Relaxed structures: NiWO4

In NiWO4, the spins of the Ni atoms were started parallel, alternating in sign from one plane of Ni to the next, or absent. The atoms, the lattice and the sizes of the moments relaxed in each state.

NiWO4 (P2/c), spins ferromagnetic, relaxed in PBEsol (VASP):
{"group": "P2/c", "cell": {"a": 4.532, "b": 5.625, "c": 4.907, "beta": 90.05}, "sites": [["Ni", "2f", 0.5, 0.3481, 0.75], ["O", "4g", 0.2244, 0.1104, 0.573], ["O", "4g", 0.2626, 0.3798, 0.0924], ["W", "2e", 0, 0.1766, 0.25]]}

NiWO4 (P2/c), spins alternating (001) planes, relaxed in PBEsol (VASP):
{"group": "P2/c", "cell": {"a": 4.532, "b": 5.619, "c": 4.904, "beta": 90.11}, "sites": [["Ni", "2f", 0.5, 0.3481, 0.25], ["O", "4g", 0.2243, 0.111, 0.0738], ["O", "4g", 0.2625, 0.3796, 0.5921], ["W", "2e", 0, 0.1766, 0.75]]}

NiWO4 (P2/c), no spin, relaxed in PBEsol (VASP):
{"group": "P2/c", "cell": {"a": 4.481, "b": 5.548, "c": 4.901, "beta": 90.45}, "sites": [["Ni", "2f", 0.5, 0.3514, 0.75], ["O", "4g", 0.2299, 0.1144, 0.9235], ["O", "4g", 0.2668, 0.381, 0.4102], ["W", "2e", 0, 0.1714, 0.25]]}
